Relaxed structures: Ru2RhNiAl4

One point defect at a time was put into Ru2RhNiAl4: Ni vacancy; Rh-on-Ru antisite. The perfect cell has 32 atoms. Its lattice was held, and the atoms relaxed.

A neutral Ni vacancy in Ru2RhNiAl4 (R-3m), 32-atom cell, relaxed in PBE (VASP):
{"group": "R-3m", "cell": {"a": 8.41, "c": 20.59}, "sites": [["Al", "6c", 0, 0, 0.1219], ["Al", "6c", 0, 0, 0.374], ["Al", "18h", 0.0018, 0.5009, 0.8757], ["Al", "18h", 0.0062, 0.5031, 0.6259], ["Ni", "9e", 0, 0.5, 0], ["Rh", "3b", 0, 0, 0.5], ["Rh", "9d", 0, 0.5, 0.5], ["Ru", "6c", 0, 0, 0.2521], ["Ru", "18h", 0.0034, 0.5017, 0.2514]]}

A neutral Rh-on-Ru antisite in Ru2RhNiAl4 (R-3m), 32-atom cell, relaxed in PBE (VASP):
{"group": "R3m", "cell": {"a": 8.41, "c": 20.59}, "sites": [["Al", "3a", 0, 0, 0.125], ["Al", "3a", 0, 0, 0.3769], ["Al", "3a", 0, 0, 0.6244], ["Al", "3a", 0, 0, 0.8746], ["Al", "9b", 0.0001, 0.5001, 0.3755], ["Al", "9b", 0.0022, 0.5011, 0.6247], ["Al", "9b", 0.1667, 0.3333, 0.4585], ["Al", "9b", 0.1676, 0.3352, 0.2078], ["Ni", "3a", 0, 0, 0.5001], ["Ni", "9b", 0.1669, 0.3337, 0.8335], ["Rh", "3a", 0, 0, 0.0001], ["Rh", "3a", 0, 0, 0.2483], ["Rh", "9b", 0.0015, 0.5008, 0.9997], ["Ru", "3a", 0, 0, 0.7518], ["Ru", "9b", 0.0004, 0.5002, 0.7521], ["Ru", "9b", 0.1668, 0.3336, 0.5812]]}
